Computed properties of Hf6SnBi2 (P-62m)

Hf6SnBi2 was built from Zr6SnBi2 (P-62m) by replacing Zr by Hf.

r2SCAN: meta-GGA DFT (our DFT code), gave the structure
HSE06: hybrid DFT (our DFT code), relaxed for itself
PBEsol: plane-wave DFT (our DFT code), relaxed for itself
r2SCAN+SOC: meta-GGA DFT (our DFT code), relaxed for itself

Computing times, on virtual CPUs of a shared AMD EPYC server
Method | k-points | One run
r2SCAN (our DFT code) | 5×5×8 | 80 s on 1 CPU
r2SCAN (VASP) | 5×5×8 | not given
PBEsol (our DFT code) | 5×5×8 | 96 s on 1 CPU
mBEEF (VASP) | 5×5×8 | not given
r2SCAN+SOC (our DFT code) | 5×5×8 | 2.5 min on 2 CPUs
HSE06 (our DFT code) | 5×5×8 | 1.8 min on 8 CPUs
HISS (our DFT code) | 5×5×8 | 3 min on 8 CPUs
One run is the wall time to compute the 9-atom cell from scratch, at fixed geometry with those k-points, plus any analysis of its bands, orbitals and charges, which differs between methods.

HSE06 tends to make a metal's bands too wide and its moments too large, so a GGA is often nearer to measurement. The density of states is a broadened average over interpolated bands, and can be 20% or more from the value at the Fermi level itself.

Property | r2SCAN | HSE06 | PBEsol | r2SCAN+SOC
Formation energy (eV/atom) | −0.202 | −0.245 | −0.204 | −0.186
Volume per atom (Å³) | 22.79 | 22.81 | 22.28 | 22.72
Bulk modulus (GPa) | 116 | 117 | 118 | n/a
Density of states at E_F (states/eV per atom) | 0.36 | 0.28 | 0.43 | 0.43
Shear modulus (GPa) | 38 | 42 | 37 | n/a
Debye temperature from elasticity (K) | 203 | 212 | 198 | n/a
Highest phonon at Γ (cm⁻¹) | n/a | 247 | 243 | n/a

It has no band gap in r2SCAN, and the states at the Fermi level are mainly Hf d. It has none in HSE06 or HISS either.

At 0 K, PBEsol finds no imaginary vibration at the zone centre.

The crystal is hexagonal (P-62m). Its primitive cell in extended XYZ format, in Å:
9
Lattice="7.6512 0 0 -3.8256 6.6261 0 0 0 4.0465" pbc="T T T"
Hf 3.051 0 0
Hf 2.3 3.984 0
Hf -1.525 2.642 0
Hf 5.741 0 2.023
Hf 0.955 1.654 2.023
Hf -2.871 4.972 2.023
Sn 0 0 0
Bi 0 4.417 2.023
Bi 3.826 2.209 2.023